Crystal record: WV2C2 (R-3m)

WV2C2 was modelled from TiV2C2 (R-3m) by replacing Ti by W.

Method
r2SCAN: meta-GGA DFT (our DFT code), gave the structure
HSE06: hybrid DFT (our DFT code), relaxed for itself
PBEsol: plane-wave DFT (our DFT code), relaxed for itself

Computing times, on virtual CPUs of a shared AMD EPYC server
Method | k-points | One run
r2SCAN (our DFT code) | 15×15×15 | 57 s on 1 CPU
r2SCAN (VASP) | 15×15×15 | not given
PBEsol (our DFT code) | 15×15×15 | 38 s on 1 CPU
TPSS (VASP) | 15×15×15 | not given
HSE06 (our DFT code) | 12×12×12 | 26 s on 8 CPUs
RPA@r2SCAN (VASP) | n/a | not given
One run is the wall time to compute the 5-atom cell from scratch, at fixed geometry with those k-points, plus any analysis of its bands, orbitals and charges, which differs between methods. The RPA's time for a cell covers about twenty starts of its program, on the primitive cell and several k-meshes, which count as one run.

The formation energy's elemental references include diamond-cubic C. HSE06 tends to make a metal's bands too wide and its moments too large, so a GGA is often nearer to measurement. The density of states is a broadened average over interpolated bands, and can be 20% or more from the value at the Fermi level itself.

Properties
Property | Method and value
Formation energy (eV/atom) | r2SCAN gives −0.331, HSE06 gives −0.330, PBEsol gives −0.313
Volume per atom (Å³) | r2SCAN gives 10.73, HSE06 gives 10.53, PBEsol gives 10.55
Bulk modulus (GPa) | HSE06 gives 283, PBEsol gives 268
Density of states at E_F (states/eV per atom) | r2SCAN gives 0.70, HSE06 gives 0.57, PBEsol gives 0.72
Shear modulus (GPa) | HSE06 gives 145, PBEsol gives 142
Debye temperature from elasticity (K) | HSE06 gives 583, PBEsol gives 578

It has no band gap in r2SCAN, and the states at the Fermi level are mainly V d. It has none in HSE06 either. The machine-learned potential SevenNet-l3i5 disagrees on the shear modulus, giving 49 GPa.

Stability
At 0 K, r2SCAN finds no imaginary vibration at the zone centre, though the machine-learned potential SevenNet-l3i5 finds it unstable, with imaginary vibration in a supercell of 80 atoms (down to 78i cm⁻¹). The RPA's numerical error is about 5 meV per atom in a crystal with a clear gap and 15 in one without, or at times three times that, so it doesn't resolve smaller differences. In RPA@r2SCAN (VASP), at the r2SCAN geometry, this crystal's formation energy from the elements is −0.274 eV/atom.

Structure
data_WV2C2
_symmetry_space_group_name_H-M 'R-3m'
_symmetry_Int_Tables_number 166
_cell_length_a 2.988
_cell_length_b 2.988
_cell_length_c 20.811
_cell_angle_alpha 90
_cell_angle_beta 90
_cell_angle_gamma 120
loop_
_atom_site_label
_atom_site_fract_x
_atom_site_fract_y
_atom_site_fract_z
C1 0 0 0.3974
W1 0 0 0
V1 0 0 0.2201